Crystal record: Pt10Zn3Sn3 (Amm2)

The starting structure is that of Ni5Ga3 (Cmmm), with Ni replaced by Pt and Ga replaced by equal parts of Zn and Sn in one ordered arrangement.

How was it computed?
VASP relaxed the cell in PBEsol, with PBE PAW potentials (Zn, Sn_d, Pt), a 450 eV cutoff, Gaussian smearing of 0.1 eV. A copy was also relaxed with the machine-learned potential SevenNet-0.

Computing times, on virtual CPUs of a shared server
Method | k-points | One run
PBEsol (VASP) | 4×6×6 | 2.5 min on 8 CPUs
SevenNet-0 | n/a | under 1 s on 1 CPU
One run is the wall time to compute the 16-atom cell from scratch, at fixed geometry with those k-points, plus any analysis of its bands, orbitals and charges, which differs between methods.

The density of states is a broadened average over interpolated bands, and can be 20% or more from the value at the Fermi level itself.

Where are the atoms?
The crystal is orthorhombic (Amm2). Its primitive cell in extended XYZ format, in Å:
16
Lattice="0 0 8.074 0.2922 -5.5676 0 5.5752 0.0115 0" pbc="T T T"
Zn 1.66 -1.572 4.037
Zn 4.207 -3.984 4.037
Zn 4.186 -3.964 0
Sn 5.813 -5.504 5.952
Sn 1.703 -1.613 0
Sn 5.813 -5.504 2.122
Pt 1.557 -4.229 4.037
Pt 4.307 -1.324 4.037
Pt 0.152 -2.769 6.032
Pt 2.966 -2.808 6.045
Pt 2.774 -0.001 6.032
Pt 1.452 -4.386 0
Pt 4.459 -1.211 0
Pt 0.152 -2.769 2.042
Pt 2.966 -2.808 2.029
Pt 2.774 -0.001 2.042

What does the calculation predict?
Method | Formation energy (eV/atom) | Volume per atom (Å³) | Density of states within 0.4 eV of E_F (states/eV per atom)
PBEsol | −0.423 | 15.67 | 0.31
SevenNet-0 | −0.402 | 16.52 | n/a

It has no band gap in PBEsol, and the states at the Fermi level are mainly Pt d.

What is known of its stability?
At 0 K, SevenNet-0 finds it unstable, with imaginary vibration at the zone centre (down to 26i cm⁻¹).